Relaxed structures: VO2

Films of VO2 with (100) faces were cut to different thicknesses. Each has the bulk's composition, and bare surfaces. The in-plane lattice was held at the bulk's, and all atoms relaxed.

The (100) surface of VO2 (P42/mnm), 4.5 Å film, spin-polarized, relaxed in PBEsol (VASP):
6
Lattice="4.5397 0 0 0 2.8064 0 0 0 17.0944" pbc="T T F"
O 3.011 1.403 6.474
V 2.498 0 7.471
O 1.301 1.403 8.194
O 3.571 0 8.901
V 0.228 1.403 9.624
O 0.741 0 10.62

The (100) surface of VO2 (P42/mnm), 6.8 Å film, spin-polarized, relaxed in PBEsol (VASP):
9
Lattice="4.5397 0 0 0 2.8064 0 0 0 19.364" pbc="T T F"
O 2.816 1.403 6.441
V 2.346 0 7.473
O 1.212 1.403 8.208
O 3.536 0 8.789
V 0 1.403 9.682
O 1.004 0 10.575
O 3.328 1.403 11.156
V 2.194 0 11.891
O 1.724 1.403 12.923

The (100) surface of VO2 (P42/mnm), 9.1 Å film, spin-polarized, relaxed in PBEsol (VASP):
12
Lattice="4.5397 0 0 0 2.8064 0 0 0 21.6337" pbc="T T F"
O 2.872 1.403 6.432
V 2.43 0 7.476
O 1.28 1.403 8.188
O 3.622 0 8.755
V 0.111 1.403 9.699
O 1.034 0 10.552
O 3.304 1.403 11.081
V 2.381 0 11.935
O 1.352 1.403 12.879
O 3.549 0 13.445
V 0.16 1.403 14.158
O 0.602 0 15.202

The (100) surface of VO2 (P42/mnm), 11.3 Å film, spin-polarized, relaxed in PBEsol (VASP):
15
Lattice="4.5397 0 0 0 2.8064 0 0 0 23.9033" pbc="T T F"
O 2.771 1.403 6.432
V 2.328 0 7.475
O 1.179 1.403 8.188
O 3.529 0 8.74
V 0.004 1.403 9.707
O 0.933 0 10.547
O 3.203 1.403 11.046
V 2.27 0 11.952
O 1.337 1.403 12.858
O 3.607 0 13.356
V 4.536 1.403 14.197
O 1.011 0 15.163
O 3.36 1.403 15.715
V 2.212 0 16.428
O 1.769 1.403 17.471
